Relaxed structures: YSc3In2N6

In YSc3In2N6, every In atom was replaced by Al or Ga. Each began in the structure of YSc3In2N6, and the atoms and the lattice relaxed within its symmetry.

YSc3Al2N6 (Pmm2), relaxed in PBE (VASP):
{"group": "Pmm2", "cell": {"a": 3.125, "b": 4.577, "c": 9.389}, "sites": [["Al", "1a", 0, 0, 0.6607], ["Al", "1d", 0.5, 0.5, 0.1702], ["N", "1b", 0, 0.5, 0.0232], ["N", "1b", 0, 0.5, 0.3222], ["N", "1b", 0, 0.5, 0.6537], ["N", "1c", 0.5, 0, 0.1692], ["N", "1c", 0.5, 0, 0.5088], ["N", "1c", 0.5, 0, 0.822], ["Sc", "1a", 0, 0, 0.0087], ["Sc", "1a", 0, 0, 0.3344], ["Sc", "1d", 0.5, 0.5, 0.4945], ["Y", "1d", 0.5, 0.5, 0.8324]]}

YSc3Ga2N6 (Pmm2), held on the lattice of YSc3In2N6, relaxed in PBE (VASP):
{"group": "Pmm2", "cell": {"a": 3.298, "b": 4.67, "c": 9.818}, "sites": [["Ga", "1a", 0, 0, 0.6459], ["Ga", "1d", 0.5, 0.5, 0.1632], ["N", "1b", 0, 0.5, 0.019], ["N", "1b", 0, 0.5, 0.3348], ["N", "1b", 0, 0.5, 0.655], ["N", "1c", 0.5, 0, 0.1759], ["N", "1c", 0.5, 0, 0.5084], ["N", "1c", 0.5, 0, 0.8511], ["Sc", "1a", 0, 0, 0.004], ["Sc", "1a", 0, 0, 0.3231], ["Sc", "1d", 0.5, 0.5, 0.4917], ["Y", "1d", 0.5, 0.5, 0.8279]]}
